ZrPtSi2 (Pmc21)

The starting structure is that of PtSi (Pnma), with half of the Pt replaced by Zr in one ordered arrangement.

We optimised the atoms and lattice with plane-wave PBEsol in VASP, keeping the symmetry. For comparison we relaxed it with the machine-learned potential PET-OMAD-S and rSCAN (VASP).

Computing times, on virtual CPUs of a shared server
Method | k-points | One run
PBEsol (VASP) | 12×5×6 | 3 min on 1 CPU
rSCAN (VASP) | 12×5×6 | 2.5 min on 2 CPUs
PET-OMAD-S | n/a | under 1 s on 1 CPU
One run is the wall time to compute the 8-atom cell from scratch, at fixed geometry with those k-points, plus any analysis of its bands, orbitals and charges, which differs between methods.

The density of states is a broadened average over interpolated bands, and can be 20% or more from the value at the Fermi level itself. The k-mesh alone can make changes of about 3% in the density of states, so its trend here is hardly resolved.

data_ZrPtSi2
_symmetry_space_group_name_H-M 'Pmc21'
_symmetry_Int_Tables_number 26
_cell_length_a 3.049
_cell_length_b 6.92
_cell_length_c 6.14
_cell_angle_alpha 90
_cell_angle_beta 90
_cell_angle_gamma 90
loop_
_atom_site_label
_atom_site_fract_x
_atom_site_fract_y
_atom_site_fract_z
Si1 0.5 0.1746 0.826
Si2 0 0.2611 0.1701
Zr1 0.5 0.4478 0.4962
Pt1 0 0.0706 0.5076

Property | PBEsol | PET-OMAD-S | rSCAN
Formation energy (eV/atom) | −0.665 | −0.680 | n/a
Volume per atom (Å³) | 16.20 | 16.23 | 16.58
Bulk modulus (GPa) | n/a | 146 | n/a
Density of states at E_F (states/eV per atom) | 0.50 | n/a | 0.47

It has no band gap in PBEsol, and the states at the Fermi level are mainly Zr d and Pt d.

At 0 K, PET-OMAD-S finds it unstable, with imaginary vibration in a supercell of 16 atoms (down to 44i cm⁻¹).